FeCo4Pd3Pt2 (Pmmm)

This crystal was modelled from FeCo4Pt5 (Pmmm) by replacing 60% of the Pt by Pd in an ordered pattern.

We optimised the atoms and lattice with plane-wave PBEsol in VASP, keeping the symmetry. We then ran r2SCAN (VASP) and r2SCAN-L (VASP) on the result. For comparison we relaxed it with the machine-learned potential PET-OMat-S.

Computing times, on virtual CPUs of a shared Intel Xeon server
Method | k-points | One run
PBEsol (VASP) | 13×9×3 | not given
r2SCAN (VASP) | 13×9×3 | not given
r2SCAN-L (VASP) | 13×9×3 | not given
PET-OMat-S | n/a | under 1 s on 1 CPU
PBEsol+DMFT (w2dynamics) | 14×10×4 | 27 min on 16 CPUs
One run is the wall time to compute the 10-atom cell from scratch, at fixed geometry with those k-points, plus any analysis of its bands, orbitals and charges, which differs between methods. DMFT's k-points and times are for primitive cells, which can have fewer atoms, and one run covers its bands and all the iterations of its loop.

r2SCAN-L is an orbital-free form of r2SCAN, which takes the density's Laplacian in place of the kinetic energy density. The density of states is a broadened average over interpolated bands, and can be 20% or more from the value at the Fermi level itself. The spins were started parallel, and another order may lie lower.

The crystal is orthorhombic, Pmmm (No. 47), with a = 2.644 Å, b = 3.678 Å, c = 13.238 Å. Its sites are Fe 1a (0, 0, 0); Co 2q (0, 0, 0.2032), 2q (0, 0, 0.4002); Pd 1h (1/2, 1/2, 1/2), 2t (1/2, 1/2, 0.1006); Pt 2t (1/2, 1/2, 0.3004).

Formation energy (eV/atom): PBEsol gives −0.009, PET-OMat-S gives −0.032
Spin moment per atom (μB): PBEsol gives 1.21, r2SCAN gives 1.31, r2SCAN-L gives 1.23
Volume per atom (Å³): PBEsol gives 12.87, PET-OMat-S gives 13.47
Bulk modulus (GPa): PET-OMat-S gives 138
Density of states within 0.4 eV of E_F (states/eV per atom): PBEsol gives 1.12, r2SCAN gives 0.79, r2SCAN-L gives 0.95

It has no band gap in PBEsol, and the states at the Fermi level are mainly Co d. The force field EAM disagrees on the bulk modulus, giving 202 GPa. Dynamical mean-field theory (PBEsol+DMFT in w2dynamics; U = 7.3 eV and J = 0.88 eV on Co d; U = 6.6 eV and J = 0.82 eV on Fe d; U = 5.1 eV and J = 0.7 eV on Pd d) describes the paramagnet at 600 K. Such results depend on U and J. The paramagnet is a metal whose carriers scatter off the localised d electrons of Fe, so no mass enhancement is given. It has unscreened d moments of up to 2.8 μB.

At 0 K, PET-OMat-S finds no imaginary vibration in a supercell of 80 atoms. Its PBEsol energy of mixing from FeCo4Pt5 and FeCo4Pd5 in the Pmmm structure is −5 meV/atom.